Relaxed structures: In7Sn5

The amount of Al in In7Sn5 was varied, by putting it in place of one Sn atom (next to 6 In and 6 Sn) in cells of 36, 24 and 12 atoms. In each cell the atoms and the lattice relaxed.

In7Sn5 (Pmm2), relaxed in PBEsol (our DFT code):
{"group": "Pmm2", "cell": {"a": 3.396, "b": 10.206, "c": 9.008}, "sites": [["In", "1a", 0, 0, 0.5002], ["In", "1a", 0, 0, 0.998], ["In", "1d", 0.5, 0.5, 0.2536], ["In", "2g", 0, 0.3327, 0.4994], ["In", "2h", 0.5, 0.1668, 0.7503], ["Sn", "1d", 0.5, 0.5, 0.7499], ["Sn", "2g", 0, 0.3354, 0.0016], ["Sn", "2h", 0.5, 0.1665, 0.248]]}

In7Sn5 (Pmm2), relaxed in PBEsol+D3(BJ) (VASP):
{"group": "Pmm2", "cell": {"a": 3.328, "b": 10.032, "c": 8.905}, "sites": [["In", "1a", 0, 0, 0.5037], ["In", "1a", 0, 0, 0.9951], ["In", "1d", 0.5, 0.5, 0.2547], ["In", "2g", 0, 0.332, 0.4985], ["In", "2h", 0.5, 0.1673, 0.7503], ["Sn", "1d", 0.5, 0.5, 0.7475], ["Sn", "2g", 0, 0.3353, 0.0022], ["Sn", "2h", 0.5, 0.1642, 0.2488]]}

In7Sn5 (Pmm2), relaxed in r2SCAN+SOC (our DFT code):
{"group": "Pmm2", "cell": {"a": 3.485, "b": 10.623, "c": 8.68}, "sites": [["In", "1a", 0, 0, 0.0143], ["In", "1a", 0, 0, 0.4845], ["In", "1d", 0.5, 0.5, 0.2567], ["In", "2g", 0, 0.331, 0.5056], ["In", "2h", 0.5, 0.1579, 0.7521], ["Sn", "1d", 0.5, 0.5, 0.748], ["Sn", "2g", 0, 0.3375, 0.9947], ["Sn", "2h", 0.5, 0.1798, 0.2461]]}

In7Sn5 (Pmm2), relaxed in HSE06 (our DFT code):
{"group": "Pmm2", "cell": {"a": 3.454, "b": 10.369, "c": 9.054}, "sites": [["In", "1a", 0, 0, 0.0041], ["In", "1a", 0, 0, 0.4937], ["In", "1d", 0.5, 0.5, 0.2522], ["In", "2g", 0, 0.3335, 0.5007], ["In", "2h", 0.5, 0.1657, 0.7511], ["Sn", "1d", 0.5, 0.5, 0.7523], ["Sn", "2g", 0, 0.3364, 0.0005], ["Sn", "2h", 0.5, 0.1713, 0.2467]]}

Al substituting for Sn (next to 6 In and 6 Sn) in In7Sn5 (Pmm2), 6.67% Al, relaxed in r2SCAN (our DFT code):
{"group": "Pmm2", "cell": {"a": 10.474, "b": 10.627, "c": 8.605}, "sites": [["Al", "1d", 0.5, 0.5, 0.2446], ["In", "1a", 0, 0, 0.5198], ["In", "1a", 0, 0, 0.9853], ["In", "1d", 0.5, 0.5, 0.7488], ["In", "2e", 0.3501, 0, 0.4933], ["In", "2f", 0.1462, 0.5, 0.2536], ["In", "2g", 0, 0.3115, 0.5104], ["In", "2g", 0, 0.3143, 0.992], ["In", "2h", 0.5, 0.1902, 0.7486], ["In", "4i", 0.1681, 0.1579, 0.2522], ["In", "4i", 0.3287, 0.3471, 0.489], ["Sn", "2e", 0.3508, 0, 0.0064], ["Sn", "2f", 0.1532, 0.5, 0.7475], ["Sn", "2h", 0.5, 0.197, 0.2428], ["Sn", "4i", 0.1919, 0.1592, 0.7522], ["Sn", "4i", 0.3247, 0.3506, 0.0094]]}

Al substituting for Sn (next to 6 In and 6 Sn) in In7Sn5 (Pmm2), 6.67% Al, relaxed in PBEsol (our DFT code) (doubtful: it relaxed to a cell whose proportions differ from the given one's by over 8%):
{"group": "Pmm2", "cell": {"a": 10.046, "b": 10.141, "c": 9.11}, "sites": [["Al", "1b", 0, 0.5, 0.7531], ["In", "1b", 0, 0.5, 0.2525], ["In", "1c", 0.5, 0, 0.0026], ["In", "1c", 0.5, 0, 0.4958], ["In", "2e", 0.1668, 0, 0.9966], ["In", "2e", 0.1669, 0, 0.502], ["In", "2f", 0.3294, 0.5, 0.253], ["In", "2g", 0, 0.1675, 0.749], ["In", "2h", 0.5, 0.333, 0.4974], ["In", "4i", 0.1619, 0.3357, 0.507], ["In", "4i", 0.3355, 0.1666, 0.7499], ["Sn", "2f", 0.3307, 0.5, 0.7487], ["Sn", "2g", 0, 0.1671, 0.2485], ["Sn", "2h", 0.5, 0.3351, 0.004], ["Sn", "4i", 0.1621, 0.3372, 0.9939], ["Sn", "4i", 0.3295, 0.1698, 0.249]]}

Al substituting for Sn (next to 6 In and 6 Sn) in In7Sn5 (Pmm2), 6.67% Al, relaxed in r2SCAN+SOC (our DFT code):
{"group": "Pmm2", "cell": {"a": 10.426, "b": 10.75, "c": 8.533}, "sites": [["Al", "1d", 0.5, 0.5, 0.2449], ["In", "1a", 0, 0, 0.5219], ["In", "1a", 0, 0, 0.9835], ["In", "1d", 0.5, 0.5, 0.7471], ["In", "2e", 0.3497, 0, 0.4932], ["In", "2f", 0.1462, 0.5, 0.2543], ["In", "2g", 0, 0.3109, 0.5113], ["In", "2g", 0, 0.3141, 0.9913], ["In", "2h", 0.5, 0.1898, 0.7476], ["In", "4i", 0.1682, 0.1573, 0.2521], ["In", "4i", 0.3282, 0.3474, 0.488], ["Sn", "2e", 0.3498, 0, 0.0058], ["Sn", "2f", 0.154, 0.5, 0.7474], ["Sn", "2h", 0.5, 0.195, 0.2444], ["Sn", "4i", 0.1923, 0.1601, 0.7519], ["Sn", "4i", 0.3259, 0.3515, 0.0106]]}

Al substituting for Sn (next to 6 In and 6 Sn) in In7Sn5 (Pmm2), 6.67% Al, relaxed in HSE06 (our DFT code):
{"group": "Pmm2", "cell": {"a": 10.452, "b": 10.831, "c": 8.486}, "sites": [["Al", "1d", 0.5, 0.5, 0.2468], ["In", "1a", 0, 0, 0.5294], ["In", "1a", 0, 0, 0.975], ["In", "1d", 0.5, 0.5, 0.7457], ["In", "2e", 0.338, 0, 0.4994], ["In", "2f", 0.1538, 0.5, 0.2535], ["In", "2g", 0, 0.3251, 0.5119], ["In", "2g", 0, 0.3289, 0.9904], ["In", "2h", 0.5, 0.1773, 0.7482], ["In", "4i", 0.162, 0.1606, 0.2493], ["In", "4i", 0.3354, 0.341, 0.4846], ["Sn", "2e", 0.34, 0, 0.0001], ["Sn", "2f", 0.1706, 0.5, 0.7493], ["Sn", "2h", 0.5, 0.1703, 0.2452], ["Sn", "4i", 0.1861, 0.1742, 0.7532], ["Sn", "4i", 0.3373, 0.3452, 0.0143]]}

Al substituting for Sn (next to 6 In and 6 Sn) in In7Sn5 (Pmm2), 10% Al, relaxed in r2SCAN (our DFT code):
{"group": "Amm2", "cell": {"a": 10.588, "b": 6.932, "c": 17.24}, "sites": [["Al", "2b", 0.5, 0, 0.6267], ["In", "2b", 0.5, 0, 0.3707], ["In", "2b", 0.5, 0, 0.881], ["In", "4c", 0.1535, 0, 0.6242], ["In", "4c", 0.157, 0, 0.1244], ["In", "4d", 0, 0.2466, 0.4886], ["In", "4d", 0, 0.2474, 0.7604], ["In", "8f", 0.3388, 0.2377, 0.5075], ["Sn", "2b", 0.5, 0, 0.1257], ["Sn", "4c", 0.187, 0, 0.8798], ["Sn", "4c", 0.1873, 0, 0.371], ["Sn", "8f", 0.3385, 0.2362, 0.7424]]}

Al substituting for Sn (next to 6 In and 6 Sn) in In7Sn5 (Pmm2), 10% Al, relaxed in PBEsol (our DFT code):
{"group": "Amm2", "cell": {"a": 10.429, "b": 6.888, "c": 17.094}, "sites": [["Al", "2b", 0.5, 0, 0.6263], ["In", "2b", 0.5, 0, 0.372], ["In", "2b", 0.5, 0, 0.8799], ["In", "4c", 0.1579, 0, 0.6244], ["In", "4c", 0.1604, 0, 0.1243], ["In", "4d", 0, 0.2479, 0.4931], ["In", "4d", 0, 0.2483, 0.7562], ["In", "8f", 0.3374, 0.2399, 0.5058], ["Sn", "2b", 0.5, 0, 0.1251], ["Sn", "4c", 0.1795, 0, 0.8781], ["Sn", "4c", 0.1798, 0, 0.3723], ["Sn", "8f", 0.3374, 0.24, 0.7443]]}

Al substituting for Sn (next to 6 In and 6 Sn) in In7Sn5 (Pmm2), 10% Al, relaxed in r2SCAN+SOC (our DFT code):
{"group": "Amm2", "cell": {"a": 10.599, "b": 6.915, "c": 17.24}, "sites": [["Al", "2b", 0.5, 0, 0.6269], ["In", "2b", 0.5, 0, 0.3699], ["In", "2b", 0.5, 0, 0.8807], ["In", "4c", 0.153, 0, 0.6239], ["In", "4c", 0.1568, 0, 0.1241], ["In", "4d", 0, 0.2463, 0.489], ["In", "4d", 0, 0.2476, 0.7603], ["In", "8f", 0.3392, 0.2375, 0.5075], ["Sn", "2b", 0.5, 0, 0.1259], ["Sn", "4c", 0.1863, 0, 0.8807], ["Sn", "4c", 0.1867, 0, 0.3712], ["Sn", "8f", 0.3379, 0.2354, 0.7421]]}

Al substituting for Sn (next to 6 In and 6 Sn) in In7Sn5 (Pmm2), 10% Al, relaxed in HSE06 (our DFT code):
{"group": "Amm2", "cell": {"a": 10.59, "b": 6.964, "c": 17.265}, "sites": [["Al", "2b", 0.5, 0, 0.6273], ["In", "2b", 0.5, 0, 0.3715], ["In", "2b", 0.5, 0, 0.8796], ["In", "4c", 0.1558, 0, 0.6245], ["In", "4c", 0.1583, 0, 0.1248], ["In", "4d", 0, 0.2471, 0.489], ["In", "4d", 0, 0.2475, 0.7599], ["In", "8f", 0.3383, 0.2399, 0.5069], ["Sn", "2b", 0.5, 0, 0.1264], ["Sn", "4c", 0.1855, 0, 0.8782], ["Sn", "4c", 0.1863, 0, 0.3712], ["Sn", "8f", 0.3382, 0.2387, 0.7433]]}

Al substituting for Sn (next to 6 In and 6 Sn) in In7Sn5 (Pmm2), 20% Al, relaxed in r2SCAN (our DFT code):
12
Lattice="-3.3769 0 0 0 0 -8.5235 0 -10.7845 0" pbc="T T T"
In 0 0 -8.252
Sn -1.688 -8.688 -6.378
In -1.688 -5.392 -6.407
Sn -1.688 -2.096 -6.378
In 0 0 -4.508
In 0 -7.091 -4.037
In 0 -3.693 -4.037
In -1.688 -9.174 -2.128
Al -1.688 -5.392 -2.124
In -1.688 -1.61 -2.128
Sn 0 -7.073 -0.25
Sn 0 -3.712 -0.25

Al substituting for Sn (next to 6 In and 6 Sn) in In7Sn5 (Pmm2), 20% Al, relaxed in PBEsol (our DFT code):
12
Lattice="-3.3831 0 0 0 0 -8.3555 0 -10.6852 0" pbc="T T T"
In 0 0 -8.133
Sn -1.692 -8.66 -6.26
In -1.692 -5.343 -6.264
Sn -1.692 -2.025 -6.26
In 0 0 -4.392
In 0 -7.037 -3.979
In 0 -3.648 -3.979
In -1.692 -9.071 -2.089
Al -1.692 -5.343 -2.083
In -1.692 -1.614 -2.089
Sn 0 -7.022 -0.211
Sn 0 -3.663 -0.211

Al substituting for Sn (next to 6 In and 6 Sn) in In7Sn5 (Pmm2), 20% Al, relaxed in PBEsol+D3(BJ) (VASP):
12
Lattice="-3.3245 0 0 0 0 -8.2361 0 -10.5156 0" pbc="T T T"
In 0 0 -8.044
Sn -1.662 -8.549 -6.167
In -1.662 -5.258 -6.169
Sn -1.662 -1.967 -6.167
In 0 0 -4.303
In 0 -6.93 -3.931
In 0 -3.586 -3.931
In -1.662 -8.918 -2.061
Al -1.662 -5.258 -2.064
In -1.662 -1.598 -2.061
Sn 0 -6.918 -0.199
Sn 0 -3.597 -0.199

Al substituting for Sn (next to 6 In and 6 Sn) in In7Sn5 (Pmm2), 20% Al, relaxed in r2SCAN+SOC (our DFT code):
12
Lattice="-3.3797 0 0 0 0 -8.5023 0 -10.7917 0" pbc="T T T"
In 0 0 -8.223
Sn -1.69 -8.689 -6.354
In -1.69 -5.396 -6.396
Sn -1.69 -2.102 -6.354
In 0 0 -4.505
In 0 -7.093 -4.026
In 0 -3.699 -4.026
In -1.69 -9.186 -2.123
Al -1.69 -5.396 -2.119
In -1.69 -1.606 -2.123
Sn 0 -7.086 -0.255
Sn 0 -3.706 -0.255

Al substituting for Sn (next to 6 In and 6 Sn) in In7Sn5 (Pmm2), 20% Al, relaxed in HSE06 (our DFT code):
12
Lattice="-3.4159 0 0 0 0 -8.4664 0 -10.8152 0" pbc="T T T"
In 0 0 -8.199
In -1.708 -5.408 -6.363
Sn -1.708 -8.73 -6.35
Sn -1.708 -2.085 -6.35
In 0 0 -4.486
In 0 -7.118 -4.025
In 0 -3.697 -4.025
In -1.708 -9.192 -2.108
Al -1.708 -5.408 -2.095
In -1.708 -1.623 -2.108
Sn 0 -7.099 -0.226
Sn 0 -3.716 -0.226
